Relaxed structures: NbRuRhCo

Biaxial strain was applied to NbRuRhCo in the (001) plane. Positive strain is tensile. Indices refer to the conventional cell of the ordered crystal (Pmmm). On the tetragonal axes of the simpler crystal in which Co and Nb aren't told apart, (001) is of the type {100}. The atoms and the rest of the lattice relaxed, so that the only stress is the imposed one.

NbRuRhCo (Pmmm), +1.5% biaxial strain in the (001) plane, relaxed in PBEsol (Quantum ESPRESSO):
{"group": "Pmmm", "cell": {"a": 3.758, "b": 3.785, "c": 3.822}, "sites": [["Co", "1d", 0.5, 0, 0.5], ["Nb", "1a", 0, 0, 0], ["Rh", "1f", 0.5, 0.5, 0], ["Ru", "1g", 0, 0.5, 0.5]]}

NbRuRhCo (Pmmm), +3% biaxial strain in the (001) plane, relaxed in PBEsol (Quantum ESPRESSO):
{"group": "Pmmm", "cell": {"a": 3.706, "b": 3.841, "c": 3.878}, "sites": [["Co", "1d", 0.5, 0, 0.5], ["Nb", "1a", 0, 0, 0], ["Rh", "1f", 0.5, 0.5, 0], ["Ru", "1g", 0, 0.5, 0.5]]}

NbRuRhCo (Pmmm), +4.5% biaxial strain in the (001) plane, relaxed in PBEsol (Quantum ESPRESSO):
{"group": "Pmmm", "cell": {"a": 3.653, "b": 3.897, "c": 3.935}, "sites": [["Co", "1d", 0.5, 0, 0.5], ["Nb", "1a", 0, 0, 0], ["Rh", "1f", 0.5, 0.5, 0], ["Ru", "1g", 0, 0.5, 0.5]]}

NbRuRhCo (Pmmm), +4.5% biaxial strain in the (001) plane, other dimensions held, relaxed in PBEsol (Quantum ESPRESSO):
{"group": "Pmmm", "cell": {"a": 3.812, "b": 3.897, "c": 3.935}, "sites": [["Co", "1d", 0.5, 0, 0.5], ["Nb", "1a", 0, 0, 0], ["Rh", "1f", 0.5, 0.5, 0], ["Ru", "1g", 0, 0.5, 0.5]]}
